Computed properties of TiNbMoWO6 (R3)

TiNbMoWO6 was built from TiVMo2O6 (R3) by replacing V by Nb, then replacing 50% of the Mo by W in an ordered pattern.

How was it computed?
Our DFT code relaxed the cell in r2SCAN, with our DFT code's soft PAW datasets, plane waves to 500 eV, Gaussian smearing of 0.1 eV. That geometry also served for RPA@r2SCAN (VASP). A copy was also relaxed with the hybrid HSE06 (our DFT code).

Computing times, on virtual CPUs of a shared AMD EPYC server
Method | k-points | One run
r2SCAN (our DFT code) | 7×7×7 | 86 s on 1 CPU
r2SCAN (our DFT code, second run) | 7×7×7 | 40 s on 1 CPU
HSE06 (our DFT code) | 7×7×7 | 76 s on 6 CPUs
RPA@r2SCAN (VASP) | n/a | not given
PBEsol+DMFT (w2dynamics) | 8×8×8 | not given
One run is the wall time to compute the 10-atom cell from scratch, at fixed geometry with those k-points, plus any analysis of its bands, orbitals and charges, which differs between methods. The RPA's time for a cell covers about twenty starts of its program, on the primitive cell and several k-meshes, which count as one run. DMFT's k-points and times are for primitive cells, which can have fewer atoms, and one run covers its bands and all the iterations of its loop.

A machine-learned potential finds that this structure, once disturbed, distorts and gains at least 6 meV per atom. The RPA's numerical error is about 5 meV per atom in a crystal with a clear gap and 15 in one without (40 in a magnetic metal), or at times three times that, so it doesn't resolve smaller differences. HSE06 tends to make a metal's bands too wide and its moments too large, so a GGA is often nearer to measurement. The density of states is a broadened average over interpolated bands, and can be 20% or more from the value at the Fermi level itself.

Where are the atoms?
data_TiNbMoWO6
_symmetry_space_group_name_H-M 'R3'
_symmetry_Int_Tables_number 146
_cell_length_a 4.819
_cell_length_b 4.819
_cell_length_c 16.131
_cell_angle_alpha 90
_cell_angle_beta 90
_cell_angle_gamma 120
loop_
_atom_site_label
_atom_site_fract_x
_atom_site_fract_y
_atom_site_fract_z
O1 0.004 0.341 0.0622
O2 0.3355 0.327 0.2371
Ti1 0 0 0.9885
Nb1 0 0 0.4881
W1 0 0 0.3134
Mo1 0 0 0.813

What does the calculation predict?
Formation energy (eV/atom): r2SCAN gives −2.183, HSE06 gives −1.974, RPA@r2SCAN gives −2.109
Volume per atom (Å³): r2SCAN gives 10.81, HSE06 gives 10.65
Density of states within 0.4 eV of E_F (states/eV per atom): r2SCAN gives 0.59, HSE06 gives 0.46

It has no band gap in r2SCAN. It has none in HSE06 either. The machine-learned potential PET-OMat-S has no result, as it relaxes the crystal to another structure. Dynamical mean-field theory (PBEsol+DMFT in w2dynamics; U = 3.7 eV and J = 0.53 eV on Mo d; U = 3.1 eV and J = 0.48 eV on Nb d; U = 4.6 eV and J = 0.57 eV on Ti d; a static U of 8 eV on O p) describes the paramagnet at 600 K. Such results depend on U and J, and some true Mott insulators stay metals. The paramagnet is a Fermi liquid. It has a mass enhancement of 1.1 and no large unscreened d moment.

What is known of its stability?
At 0 K, r2SCAN finds it unstable, with imaginary vibration at the zone centre (down to 192i cm⁻¹).